Relaxed structures: Ba6PdAg5

One point defect at a time was put into Ba6PdAg5: Pd-on-Ag antisite (next to 8 Ba); Ag vacancy (next to 4 Ag, 8 Ba and 2 Pd); Pd interstitial. The perfect cell has 36 atoms. Its lattice was held, and the atoms relaxed.

Ba6PdAg5 (C2/m), relaxed in r2SCAN:
{"group": "C2/m", "cell": {"a": 5.702, "b": 17.056, "c": 8.139, "beta": 90.0}, "sites": [["Ag", "2d", 0, 0.5, 0.5], ["Ag", "4g", 0, 0.1722, 0], ["Ag", "4h", 0, 0.1668, 0.5], ["Ba", "4i", 0.0001, 0, 0.7604], ["Ba", "8j", 0.0001, 0.3379, 0.7538], ["Pd", "2b", 0, 0.5, 0]]}

Ba6PdAg5 (started in C2/m), relaxed in PBEsol:
{"group": "Cmmm", "cell": {"a": 5.577, "b": 16.704, "c": 7.987}, "sites": [["Ag", "2c", 0, 0.5, 0.5], ["Ag", "4i", 0, 0.1723, 0], ["Ag", "4j", 0, 0.167, 0.5], ["Ba", "4k", 0, 0, 0.2392], ["Ba", "8n", 0, 0.338, 0.2461], ["Pd", "2b", 0, 0.5, 0]]}

Ba6PdAg5 (C2/m), relaxed in r2SCAN+D3(BJ)-ATM:
{"group": "C2/m", "cell": {"a": 5.654, "b": 16.939, "c": 8.078, "beta": 90.0}, "sites": [["Ag", "2d", 0, 0.5, 0.5], ["Ag", "4g", 0, 0.1723, 0], ["Ag", "4h", 0, 0.1669, 0.5], ["Ba", "4i", 0.0001, 0, 0.7604], ["Ba", "8j", 0.0001, 0.3379, 0.7535], ["Pd", "2b", 0, 0.5, 0]]}

A neutral Pd-on-Ag antisite (next to 8 Ba) in Ba6PdAg5 (C2/m), 36-atom cell, relaxed in r2SCAN:
{"group": "C2/m", "cell": {"a": 17.106, "b": 17.056, "c": 9.938, "beta": 125.01}, "sites": [["Ag", "4g", 0, 0.3291, 0], ["Ag", "4h", 0, 0.1671, 0.5], ["Ag", "4i", 0.1672, 0, 0.5003], ["Ag", "8j", 0.1672, 0.1725, 0.0001], ["Ag", "8j", 0.1688, 0.3308, 0.4995], ["Ba", "4i", 0.0778, 0.5, 0.2447], ["Ba", "4i", 0.0872, 0, 0.7628], ["Ba", "4i", 0.2468, 0.5, 0.7524], ["Ba", "8j", 0.0817, 0.1618, 0.2452], ["Ba", "8j", 0.0822, 0.342, 0.7466], ["Ba", "8j", 0.2483, 0.3383, 0.2442], ["Pd", "2a", 0, 0, 0], ["Pd", "2d", 0, 0.5, 0.5], ["Pd", "4i", 0.1682, 0.5, 0.0054]]}

A neutral Pd-on-Ag antisite (next to 8 Ba) in Ba6PdAg5 (C2/m), 36-atom cell, relaxed in PBEsol:
{"group": "C2/m", "cell": {"a": 16.73, "b": 16.704, "c": 9.741, "beta": 124.92}, "sites": [["Ag", "4g", 0, 0.3291, 0], ["Ag", "4h", 0, 0.1672, 0.5], ["Ag", "4i", 0.167, 0, 0.5001], ["Ag", "8j", 0.1674, 0.1729, 0], ["Ag", "8j", 0.1688, 0.3305, 0.4997], ["Ba", "4i", 0.0779, 0.5, 0.2449], ["Ba", "4i", 0.0874, 0, 0.7631], ["Ba", "4i", 0.2471, 0.5, 0.7532], ["Ba", "8j", 0.0815, 0.1618, 0.2447], ["Ba", "8j", 0.0822, 0.3419, 0.7468], ["Ba", "8j", 0.2483, 0.3384, 0.2443], ["Pd", "2a", 0, 0, 0], ["Pd", "2d", 0, 0.5, 0.5], ["Pd", "4i", 0.1678, 0.5, 0.0054]]}

A neutral Pd-on-Ag antisite (next to 8 Ba) in Ba6PdAg5 (C2/m), 36-atom cell, relaxed in r2SCAN+D3(BJ)-ATM:
{"group": "C2/m", "cell": {"a": 16.961, "b": 16.939, "c": 9.86, "beta": 124.99}, "sites": [["Ag", "4g", 0, 0.329, 0], ["Ag", "4h", 0, 0.1673, 0.5], ["Ag", "4i", 0.1672, 0, 0.5002], ["Ag", "8j", 0.1673, 0.1728, 0], ["Ag", "8j", 0.1688, 0.3306, 0.4996], ["Ba", "4i", 0.0778, 0.5, 0.2449], ["Ba", "4i", 0.0872, 0, 0.7626], ["Ba", "4i", 0.2471, 0.5, 0.753], ["Ba", "8j", 0.0817, 0.1618, 0.2452], ["Ba", "8j", 0.0822, 0.3419, 0.7467], ["Ba", "8j", 0.2485, 0.3383, 0.2446], ["Pd", "2a", 0, 0, 0], ["Pd", "2d", 0, 0.5, 0.5], ["Pd", "4i", 0.1681, 0.5, 0.0059]]}

A neutral Ag vacancy (next to 4 Ag, 8 Ba and 2 Pd) in Ba6PdAg5 (C2/m), 36-atom cell, relaxed in r2SCAN:
35
Lattice="-5.7021 0 8.1395 8.5532 -8.5282 0 8.5532 8.5282 0" pbc="T T T"
Ag 5.711 -2.921 0.004
Ag 11.404 -2.942 0
Pd 2.851 0 0
Pd 14.251 0.006 0.003
Ag 5.696 2.931 0.003
Ba 5.711 -5.767 2.013
Ba 2.854 -2.76 2.009
Ba 8.556 -2.763 2.006
Ba 0.002 -0.003 1.953
Ba 5.703 0.001 1.965
Ba 11.408 -0.007 1.956
Ba 2.853 2.763 2.014
Ba 8.547 2.766 2.018
Ba 5.703 5.759 2.018
Ag 0 -2.837 4.07
Ag 5.705 -2.833 4.08
Ag 11.401 -2.833 4.059
Ag -2.843 -0.013 4.082
Ag 2.843 -0.013 4.058
Ag 8.553 -0.008 4.07
Ag 0 2.841 4.07
Ag 5.711 2.846 4.065
Ag 11.395 2.846 4.074
Ba 5.7 -5.766 6.125
Ba 2.851 -2.769 6.122
Ba 8.55 -2.763 6.134
Ba 2.842 2.761 6.127
Ba 8.559 2.766 6.121
Ba 5.699 5.768 6.131
Ba -0.002 -0.003 6.187
Ba 5.699 -0.007 6.184
Ba 11.403 0.001 6.174
Ag 2.857 -5.597 8.137
Pd 2.855 0.006 8.137
Ag 2.843 5.607 8.136

A neutral Ag vacancy (next to 4 Ag, 8 Ba and 2 Pd) in Ba6PdAg5 (C2/m), 36-atom cell, relaxed in PBEsol:
35
Lattice="-5.5768 0 7.9871 8.3652 -8.3518 0 8.3652 8.3518 0" pbc="T T T"
Ag 5.596 -2.857 0.004
Ag 11.154 -2.883 0
Pd 2.788 -0.005 0
Pd 13.942 0.003 0.003
Ag 5.576 2.875 0.002
Ba 0.001 -0.002 1.911
Ba 5.578 0.002 1.922
Ba 11.157 -0.004 1.914
Ba 5.579 -5.649 1.973
Ba 2.792 -2.708 1.965
Ba 8.369 -2.705 1.967
Ba 2.79 2.704 1.974
Ba 8.366 2.708 1.975
Ba 5.575 5.64 1.978
Ag 2.775 -5.562 4.009
Ag 8.365 -5.565 3.994
Ag 0 -2.781 3.994
Ag 5.58 -2.775 4.003
Ag 11.151 -2.775 3.984
Ag -2.781 -0.017 4.009
Ag 2.781 -0.017 3.978
Ag 8.365 -0.006 3.994
Ag 5.59 2.789 3.978
Ba 5.575 -5.648 6.013
Ba 2.79 -2.711 6.009
Ba 8.361 -2.705 6.02
Ba 2.786 2.703 6.014
Ba 8.365 2.708 6.012
Ba 5.573 5.643 6.022
Ba -0.001 -0.002 6.076
Ba 5.573 -0.004 6.073
Ba 11.153 0.002 6.065
Ag 2.789 -5.477 7.985
Pd 2.789 0.003 7.984
Ag 2.769 5.495 7.983

A neutral Ag vacancy (next to 4 Ag, 8 Ba and 2 Pd) in Ba6PdAg5 (C2/m), 36-atom cell, relaxed in r2SCAN+D3(BJ)-ATM:
35
Lattice="-5.6535 0 8.0781 8.4803 -8.4697 0 8.4803 8.4697 0" pbc="T T T"
Ag 5.667 -2.899 0.004
Ag 11.307 -2.924 0
Pd 2.827 0.001 0
Pd 14.132 0.003 0.003
Ag 5.65 2.914 0.005
Ba 0.001 -0.001 1.938
Ba 5.654 0.002 1.95
Ba 11.31 -0.001 1.936
Ba 5.652 -5.727 1.994
Ba 2.83 -2.751 1.989
Ba 8.484 -2.746 1.993
Ba 2.828 2.744 2.002
Ba 8.484 2.748 1.998
Ba 5.652 5.719 2.005
Ag 8.48 -5.645 4.039
Ag 0 -2.819 4.039
Ag 5.657 -2.814 4.049
Ag 11.304 -2.814 4.029
Ag 2.819 -0.015 4.026
Ag 8.48 -0.007 4.039
Ag 5.665 2.828 4.028
Ag 2.815 -5.642 4.05
Ag -2.819 -0.015 4.052
Ba 5.652 -5.726 6.076
Ba 2.828 -2.751 6.073
Ba 8.477 -2.746 6.085
Ba -0.001 -0.001 6.141
Ba 5.65 -0.001 6.142
Ba 11.306 0.002 6.128
Ba 2.828 2.743 6.084
Ba 8.476 2.748 6.08
Ba 5.651 5.719 6.089
Ag 2.83 -5.556 8.074
Pd 2.828 0.003 8.075
Ag 2.813 5.57 8.074

A neutral Pd interstitial in Ba6PdAg5 (C2/m), 36-atom cell, relaxed in r2SCAN:
37
Lattice="-5.7021 0 8.1395 8.5532 -8.5282 0 8.5532 8.5282 0" pbc="T T T"
Ag 8.536 -5.479 0
Pd 8.536 0.092 0
Ag 8.536 5.607 0
Pd 14.354 -0.068 0.089
Ag 11.357 3.13 0.11
Ag 11.325 -2.993 0.203
Ba 5.662 0.115 1.337
Ba 5.69 -5.934 1.87
Ba 0.009 -0.004 1.928
Ba 2.983 -2.631 2.031
Ba 8.53 2.837 2.02
Ba 8.365 -2.654 2.052
Ba 2.783 2.782 2.086
Ba 5.671 5.755 2.06
Ba 11.299 0.033 2.246
Ag 3.027 -5.504 4.064
Ag 8.343 -5.504 4.076
Ag 5.685 -3.507 4.07
Ag 0.091 -2.833 4.064
Ag 11.279 -2.833 4.076
Pd 5.685 -0.83 4.07
Ag 3.123 0.138 4.085
Ag 8.247 0.138 4.054
Ag 5.685 2.12 4.07
Ag 5.685 8.503 4.07
Ba 0.071 0.033 5.893
Ba 3.005 -2.654 6.087
Ba 8.388 -2.631 6.109
Ba 2.84 2.837 6.12
Ba 8.587 2.782 6.054
Ba 5.7 5.755 6.079
Ba 11.361 -0.004 6.211
Ba 5.68 -5.934 6.27
Ba 5.709 0.115 6.802
Ag 0.045 -2.993 7.936
Ag 0.013 3.13 8.029
Pd -2.984 -0.068 8.051

A neutral Pd interstitial in Ba6PdAg5 (C2/m), 36-atom cell, relaxed in PBEsol:
37
Lattice="-5.5768 0 7.9871 8.3652 -8.3518 0 8.3652 8.3518 0" pbc="T T T"
Ag 8.349 -5.344 0
Pd 8.349 0.104 0
Ag 8.349 5.524 0
Pd 14.064 -0.104 0.084
Ag 11.095 3.088 0.087
Ag 11.079 -2.929 0.215
Ba 5.525 0.12 1.316
Ba 5.558 -5.83 1.772
Ba 0.02 0.012 1.909
Ba 2.93 -2.575 2.007
Ba 8.166 -2.591 2.012
Ba 8.348 2.792 1.98
Ba 5.553 5.642 2.038
Ba 2.722 2.729 2.067
Ba 11.049 0.044 2.183
Ag 5.56 -8.334 3.993
Ag 3.013 -5.395 3.997
Ag 8.107 -5.395 3.99
Ag 5.56 -3.557 3.994
Ag 0.1 -2.763 3.999
Ag 11.02 -2.763 3.988
Pd 5.56 -0.901 3.994
Ag 3.051 0.151 4.025
Ag 8.069 0.151 3.962
Ag 5.56 2.05 3.993
Ba 0.072 0.044 5.804
Ba 8.398 2.729 5.92
Ba 5.568 5.642 5.949
Ba 2.954 -2.59 5.976
Ba 8.191 -2.575 5.98
Ba 2.772 2.792 6.008
Ba 11.1 0.012 6.078
Ba 5.562 -5.83 6.215
Ba 5.595 0.121 6.671
Ag 0.042 -2.929 7.772
Pd -2.944 -0.104 7.903
Ag 0.025 3.088 7.9

A neutral Pd interstitial in Ba6PdAg5 (C2/m), 36-atom cell, relaxed in r2SCAN+D3(BJ)-ATM:
37
Lattice="-5.6535 0 8.0781 8.4803 -8.4697 0 8.4803 8.4697 0" pbc="T T T"
Ag 8.463 -5.429 0
Pd 8.463 0.091 0
Ag 8.463 5.569 0
Pd 14.232 -0.076 0.093
Ag 11.259 3.112 0.108
Ag 11.23 -2.976 0.199
Ba 5.61 0.117 1.326
Ba 5.645 -5.895 1.851
Ba 0.014 0 1.921
Ba 2.958 -2.613 2.014
Ba 8.295 -2.631 2.038
Ba 8.458 2.815 2.01
Ba 2.764 2.762 2.07
Ba 5.627 5.702 2.057
Ba 11.213 0.034 2.22
Ag 2.994 -5.466 4.033
Ag 8.279 -5.466 4.045
Ag 5.637 -3.492 4.039
Ag 0.098 -2.817 4.035
Ag 11.175 -2.817 4.043
Pd 5.637 -0.822 4.039
Ag 8.199 0.133 4.026
Ag 5.637 2.138 4.039
Ag 5.637 8.448 4.039
Ag 3.074 0.133 4.052
Ba 0.06 0.034 5.858
Ba 2.978 -2.631 6.04
Ba 8.51 2.762 6.008
Ba 5.647 5.702 6.021
Ba 8.315 -2.613 6.064
Ba 2.815 2.815 6.068
Ba 5.629 -5.895 6.227
Ba 11.26 0 6.157
Ba 5.663 0.117 6.752
Ag 0.043 -2.976 7.879
Pd -2.959 -0.076 7.986
Ag 0.014 3.112 7.97
